Monoclinic LiAsSe2 from first principles

The starting structure is Materials Project mp-1079276.

How was it computed?
Structure relaxed by PBEsol in the program GPAW. Also run on that structure: G0W0@PBEsol (VASP). Relaxed separately: the machine-learned potential PET-MAD-S 1.6.

Computing times, on virtual CPUs of a shared server
Method | k-points | One run
PBEsol (GPAW) | 5×5×5 | 62 s on 2 CPUs
r2SCAN (VASP) | 5×5×5 | not given
HSE06 (VASP) | 3×3×3 | not given
G0W0@PBEsol (VASP) | 2×2×2 | not given
PET-MAD-S 1.6 | n/a | under 1 s on 1 CPU
One run is the wall time to compute the 8-atom cell from scratch, at fixed geometry with those k-points, plus any analysis of its bands, orbitals and charges, which differs between methods.

The G0W0@PBEsol k-mesh misses a band edge, which was reached by a step of 0.28 eV along the PBEsol bands.

What does the calculation predict?
Property | PBEsol | G0W0@PBEsol | PET-MAD-S 1.6
Band gap (eV) | n/a | 0.18 | n/a
Formation energy (eV/atom) | −0.548 | n/a | −0.628
Volume per atom (Å³) | 20.54 | n/a | 22.42
Bulk modulus (GPa) | 31 | n/a | 22
Shear modulus (GPa) | 19 | n/a | 15
Debye temperature from elasticity (K) | 240 | n/a | 213

What has been measured?
A sample of this composition has been made, with a cell that fits Fm-3m (Bera et al., 2010).

What is known of its stability?
At 0 K, PBEsol finds no imaginary vibration at the zone centre. In PBEsol another structure, of space group Cc, lies 12 meV/atom lower.

Where are the atoms?
The crystal is monoclinic (C2/m). Its primitive cell in extended XYZ format, in Å:
8
Lattice="5.4356 0.0043 0.0999 0.0092 5.4359 -0.0806 0.1199 0.3045 5.5576" pbc="T T T"
Li 1.373 4.07 -0.035
Li 4.071 1.37 0.055
As 4.296 4.401 3.283
As 1.269 1.344 2.294
Se 1.393 4.263 2.742
Se 4.172 1.481 2.835
Se 4.077 4.075 0.07
Se 1.488 1.67 5.507

Li has 6 Se at 2.71 to 2.78 Å; As has 5 Se at 2.35 to 2.96 Å.